Crystal record: GdAuCu4Zn (Pnma)

The starting structure is that of CeAuCu5 (Pnma), with Ce replaced by Gd, and the Cu on one of its sites replaced by Zn.

VASP relaxed the atoms and the lattice in PBE+U, with PBE PAW potentials (Cu, Zn, Gd, Au), a 520 eV cutoff, Gaussian smearing of 0.1 eV, U = 6 eV on Gd f and 3×5×3 k-points along the computed cell's own vectors. The spins are collinear and spin–orbit coupling is left out, so no moment has an orbital part. An atom's moment is the part within a sphere round it, so the atoms' moments needn't add up to the cell's. In a test, a search of spin orders like the one below ended with antiparallel spins for three in four known antiferromagnets, and with parallel ones for seven in eight ferromagnets.

Computing times, on virtual CPUs of a shared Intel Xeon server
Method | k-points | Work | Runs | Total CPU time
PBE+U (VASP) | 3×5×3 | 1 cell of 28 atoms, relaxed | 7 | 18 h
A total includes any relaxation, mostly from another method's geometry, and further runs for band edges, spin states, other properties or references, whose cells and meshes can differ.

The PBE+U formation energy is against the pure elements, each relaxed by the same method, and has no fitted corrections. In a test on known compounds, such values lay typically 0.05 eV per atom from measured enthalpies, and over 0.18 in one case of ten. It doesn't show whether the crystal is stable against other compounds.

The crystal is orthorhombic (Pnma). Its 28-atom cell in JSON:
{"lattice_angstrom": [[8.2691, 0.0, 0.0], [0.0, 5.0739, 0.0], [0.0, 0.0, 10.4582]], "species": ["Cu", "Cu", "Cu", "Cu", "Cu", "Cu", "Cu", "Cu", "Cu", "Cu", "Cu", "Cu", "Cu", "Cu", "Cu", "Cu", "Zn", "Zn", "Zn", "Zn", "Gd", "Gd", "Gd", "Gd", "Au", "Au", "Au", "Au"], "fractional": [[0.0672, 0.9963, 0.6868], [0.9328, 0.4963, 0.3132], [0.5672, 0.5037, 0.8132], [0.4328, 0.0037, 0.1868], [0.9328, 0.0037, 0.3132], [0.0672, 0.5037, 0.6868], [0.4328, 0.4963, 0.1868], [0.5672, 0.9963, 0.8132], [0.4418, 0.75, 0.3958], [0.5582, 0.25, 0.6042], [0.9418, 0.75, 0.1042], [0.0582, 0.25, 0.8958], [0.0872, 0.75, 0.4844], [0.9128, 0.25, 0.5157], [0.5872, 0.75, 0.0156], [0.4128, 0.25, 0.9844], [0.1844, 0.75, 0.2526], [0.8156, 0.25, 0.7474], [0.6844, 0.75, 0.2474], [0.3156, 0.25, 0.7526], [0.7596, 0.25, 0.0627], [0.2404, 0.75, 0.9373], [0.2596, 0.25, 0.4373], [0.7404, 0.75, 0.5627], [0.6364, 0.25, 0.3621], [0.3636, 0.75, 0.6379], [0.1364, 0.25, 0.1379], [0.8636, 0.75, 0.8621]]}

Spin moments in μB, in the same order of atoms:
PBE+U: 0.00 0.00 0.00 0.00 0.00 0.00 0.00 0.00 0.00 0.00 0.00 0.00 0.00 0.00 0.00 0.00 0.00 0.00 0.00 0.00 6.92 −6.92 6.92 −6.92 0.00 0.00 0.00 0.00

Property | Method and value
Net spin moment of the 28-atom cell | PBE+U gives 0.00 μB
Formation energy | PBE+U gives −0.283 eV/atom
Volume | PBE+U gives 15.67 Å³ per atom

In PBE+U the state given has antiparallel spins that cancel, and no gap or one of under 0.1 eV. Its spins started with sizes of 7 μB on Gd. The crystal was first relaxed from a start with parallel spins, and two other patterns of signs were then tried at that geometry. The lower lay 2 meV per atom of Gd below the first state, so it was relaxed in its turn and is the one given. The first had parallel spins, with a net moment of 28.92 μB for this cell. So small a difference leaves the true order open. The relaxation kept the symmetry of the atoms and their starting spins. Any distortions of under 0.02 Å were then averaged out.